Tl3InH4S4 (P1)

Tl3InH4S4 was derived from InHS (P-1) by replacing 75% of the In by Tl in an ordered pattern.

The geometry is from rVV10 (420 eV cutoff). Values from the hybrid HSE06+D3(BJ) follow a separate relaxation.

Computing times, on virtual CPUs of a shared AMD EPYC server
Method | k-points | One run
rVV10 | 7×4×3 | 1.7 min on 1 CPU
r2SCAN+D3(BJ) | 7×4×3 | 62 s on 1 CPU
HSE06+D3(BJ) | 4×3×2 | 1.7 min on 1 CPU
One run is the wall time to compute the 12-atom cell from scratch, at fixed geometry with those k-points, plus any analysis of its bands, orbitals and charges, which differs between methods. Semilocal runs correct the energies, forces and stresses of HSE06+D3(BJ) for a coarse k-mesh, and a single run's time leaves them out.

Spin-orbit coupling is left out of the properties listed below, though the crystal holds Tl. The formation energy's elemental references include the S8 molecule. HSE06+D3(BJ): In tests on layered crystals, this functional made a layer's own lattice about 1% too small, and put the layers about 3% too close. The HSE06+D3(BJ) k-mesh is coarse, which can put its gap about 0.05 eV off. The geometry comes from the rVV10 functional, which tends to make lattice constants too large, by up to about 3%.

The crystal is triclinic (P1). Its primitive cell in extended XYZ format, in Å:
12
Lattice="2.0199 3.4958 -0.0102 -6.0683 3.4963 0.0063 -3.7888 0.1022 10.0712" pbc="T T T"
H -5.434 3.739 10.028
H -9.62 3.848 9.954
H -2.287 3.255 0.046
H 1.668 3.331 0.077
S -3.888 4.704 7.674
S -7.977 4.732 7.693
S -4.03 2.439 2.325
S 0.21 2.327 2.396
Tl -5.975 3.562 3.87
Tl -1.88 3.531 3.32
Tl -1.847 3.529 6.259
In -5.963 3.569 6.76

Band gap (eV): rVV10 gives 0.57, HSE06+D3(BJ) gives 1.59
Formation energy (eV/atom): rVV10 gives −0.183, HSE06+D3(BJ) gives −0.219
Volume per atom (Å³): rVV10 gives 23.71, HSE06+D3(BJ) gives 22.00
Harmonic-mean electron mass (m_e): rVV10 gives 0.274, HSE06+D3(BJ) gives 0.305

In rVV10 the gap is direct in this ordered cell; the valence edge is mainly S p; the conduction edge is mainly S p and Tl s. The machine-learned potential MACE-MPA-0+D3(BJ) has no result, as it relaxes the crystal to another structure.

At 0 K, rVV10 finds it unstable against strain.